Crystal record: Ba2TeSe2S (P1)

Ba2TeSe2S was modelled from Ba2Se3S (P1) by replacing 33.3% of the Se by Te in an ordered pattern.

How was it computed?
Our DFT code relaxed the cell in r2SCAN, with our DFT code's soft PAW datasets, plane waves to 500 eV, Gaussian smearing of 0.02 eV. That geometry also served for the hybrid HSE06 (VASP). A copy was also relaxed with PBEsol (our DFT code).

Computing times, on virtual CPUs of a shared AMD EPYC server
Method | k-points | One run
r2SCAN (our DFT code) | 6×5×3 | 92 s on 1 CPU
r2SCAN (GPAW) | 6×5×3 | not given
PBEsol (our DFT code) | 6×5×3 | 77 s on 1 CPU
mBEEF (VASP) | 6×5×3 | not given
SCAN (GPAW) | 6×5×3 | not given
HSE06 (VASP) | 3×3×2 | not given
HISS (our DFT code) | 3×3×2 | 56 s on 1 CPU
One run is the wall time to compute the 6-atom cell from scratch, at fixed geometry with those k-points, plus any analysis of its bands, orbitals and charges, which differs between methods.

Spin-orbit coupling is left out of the properties listed below, though the crystal holds Te. The formation energy's elemental references include the S8 molecule. A review of the runs doubts the band gap and harmonic-mean hole mass from r2SCAN (our DFT code), PBEsol (our DFT code), mBEEF (VASP), SCAN (GPAW), HSE06 (VASP) and HISS (our DFT code), as the k-mesh, or the interpolation on it, may be too coarse.

Where are the atoms?
{"space_group": "P1 (No. 1)", "abc_angstrom": [5.013, 5.484, 8.698], "angles": [82.61, 73.43, 65.09], "sites": [["S", "1a", 0.4046, 0.9462, 0.2622], ["Te", "1a", 0.6575, 0.9856, 0.7131], ["Se", "1a", 0.585, 0.5098, 0.7789], ["Se", "1a", 0.8283, 0.5573, 0.2264], ["Ba", "1a", 0.9934, 0.0257, 0.0066], ["Ba", "1a", 0.247, 0.4759, 0.4835]]}

What does the calculation predict?
Property | r2SCAN | HSE06 | PBEsol
Band gap (eV) | 0.37 | 0.51 | 0.18
Formation energy (eV/atom) | −1.570 | n/a | −1.359
Volume per atom (Å³) | 34.64 | n/a | 32.87
Bulk modulus (GPa) | n/a | n/a | 34
Harmonic-mean hole mass (m_e) | 0.06 | n/a | n/a

In r2SCAN the gap is indirect; the valence edge is mainly Se p and Te p; the conduction edge is mainly Te p and Se p. AFQMC in our DFT code has no result, as its k-meshes sample the bands too unevenly.

What is known of its stability?
At 0 K, PBEsol finds no imaginary vibration at the zone centre.